Hexagonal Co3Pd2 from first principles

The starting structure is that of Co (P6_3/mmc), with 2/5 of the Co replaced by Pd in one ordered arrangement.

Method
The geometry is from r2SCAN (our DFT code, 500 eV cutoff) under symmetry constraints. Single-point runs followed with PBEsol+SOC (VASP). Values from PBEsol (our DFT code) follow a separate relaxation.

Computing times, on virtual CPUs of a shared AMD EPYC server
Method | k-points | One run
r2SCAN (our DFT code) | 14×14×2 | 78 s on 2 CPUs
r2SCAN (VASP) | 14×14×2 | not given
PBEsol (our DFT code) | 14×14×2 | 76 s on 1 CPU
PBEsol+SOC (VASP) | 14×14×2 | not given
TM (VASP) | 14×14×2 | not given
HSEsol (our DFT code) | 13×13×2 | 46 s on 16 CPUs
HSE06 (our DFT code) | 13×13×2 | 37 s on 16 CPUs
PBEsol+DMFT (w2dynamics) | 18×18×2 | not given
One run is the wall time to compute the 10-atom cell from scratch, at fixed geometry with those k-points, plus any analysis of its bands, orbitals and charges, which differs between methods. DMFT's k-points and times are for primitive cells, which can have fewer atoms, and one run covers its bands and all the iterations of its loop.

r2SCAN tends to overstate a metal's moments. The density of states is a broadened average over interpolated bands, and can be 20% or more from the value at the Fermi level itself. Bulk Co3Pd2 was computed with parallel spins. At its relaxed geometry under PBEsol, the lower of two antiparallel starts ends about 20 meV per magnetic atom higher, and no other order was tried.

Structure
data_Co3Pd2
_symmetry_space_group_name_H-M 'P63/mmc'
_symmetry_Int_Tables_number 194
_cell_length_a 2.637
_cell_length_b 2.637
_cell_length_c 21.055
_cell_angle_alpha 90
_cell_angle_beta 90
_cell_angle_gamma 120
loop_
_atom_site_label
_atom_site_fract_x
_atom_site_fract_y
_atom_site_fract_z
Co1 0.3333 0.6667 0.0442
Co2 0.3333 0.6667 0.25
Pd1 0.6667 0.3333 0.1469

Properties
Method | Formation energy (eV/atom) | Bulk modulus (GPa) | Density of states within 0.4 eV of E_F (states/eV per atom) | Shear modulus (GPa)
r2SCAN | 0.057 | n/a | 0.75 | n/a
PBEsol | 0.098 | 218 | 0.99 | 94
PBEsol+SOC | n/a | n/a | 1.05 | n/a

The hybrid HSE06 in our DFT code disagrees on the formation energy, giving −0.186 eV/atom. The hybrid HSEsol in our DFT code disagrees on the density of states within 0.4 eV of E_F, giving 0.35 states/eV per atom. SCAN in the program VASP has no result, as it failed a test of convergence.

Stability
At 0 K, PBEsol finds no imaginary vibration at the zone centre. In r2SCAN it is unstable against its elements.